Relaxed structures: Cd2ZnTe3

Biaxial strain was applied to Cd2ZnTe3 in the (0001) plane. Positive strain is tensile. Indices refer to the conventional cell of the ordered crystal (P3m1). On the cubic axes of the simpler crystal in which Zn and Cd aren't told apart, (0001) is of the type {111}. The atoms and the rest of the lattice relaxed, so that the only stress is the imposed one.

Cd2ZnTe3 (P3m1), -1.2% biaxial strain in the (0001) plane, relaxed in PBE (VASP):
{"group": "P3m1", "cell": {"a": 4.518, "c": 11.35}, "sites": [["Cd", "1b", "1/3", "2/3", 0.3301], ["Cd", "1c", "2/3", "1/3", 0.6762], ["Te", "1a", 0, 0, 0.2353], ["Te", "1b", "1/3", "2/3", 0.5809], ["Te", "1c", "2/3", "1/3", 0.9277], ["Zn", "1a", 0, 0, 0.9997]]}

Cd2ZnTe3 (P3m1), -2.4% biaxial strain in the (0001) plane, relaxed in PBE (VASP):
{"group": "P3m1", "cell": {"a": 4.463, "c": 11.448}, "sites": [["Cd", "1b", "1/3", "2/3", 0.3315], ["Cd", "1c", "2/3", "1/3", 0.6779], ["Te", "1a", 0, 0, 0.2338], ["Te", "1b", "1/3", "2/3", 0.5796], ["Te", "1c", "2/3", "1/3", 0.9268], ["Zn", "1a", 0, 0, 0.0004]]}

Cd2ZnTe3 (P3m1), -3.6% biaxial strain in the (0001) plane, relaxed in PBE (VASP):
{"group": "P3m1", "cell": {"a": 4.408, "c": 11.549}, "sites": [["Cd", "1b", "1/3", "2/3", 0.3329], ["Cd", "1c", "2/3", "1/3", 0.6796], ["Te", "1a", 0, 0, 0.2322], ["Te", "1b", "1/3", "2/3", 0.5782], ["Te", "1c", "2/3", "1/3", 0.9257], ["Zn", "1a", 0, 0, 0.0013]]}

Cd2ZnTe3 (P3m1), -3.6% biaxial strain in the (0001) plane, other dimensions held, relaxed in PBE (VASP):
{"group": "P3m1", "cell": {"a": 4.408, "c": 11.256}, "sites": [["Cd", "1b", "1/3", "2/3", 0.3316], ["Cd", "1c", "2/3", "1/3", 0.6785], ["Te", "1a", 0, 0, 0.2333], ["Te", "1b", "1/3", "2/3", 0.5796], ["Te", "1c", "2/3", "1/3", 0.9274], ["Zn", "1a", 0, 0, 0.9996]]}
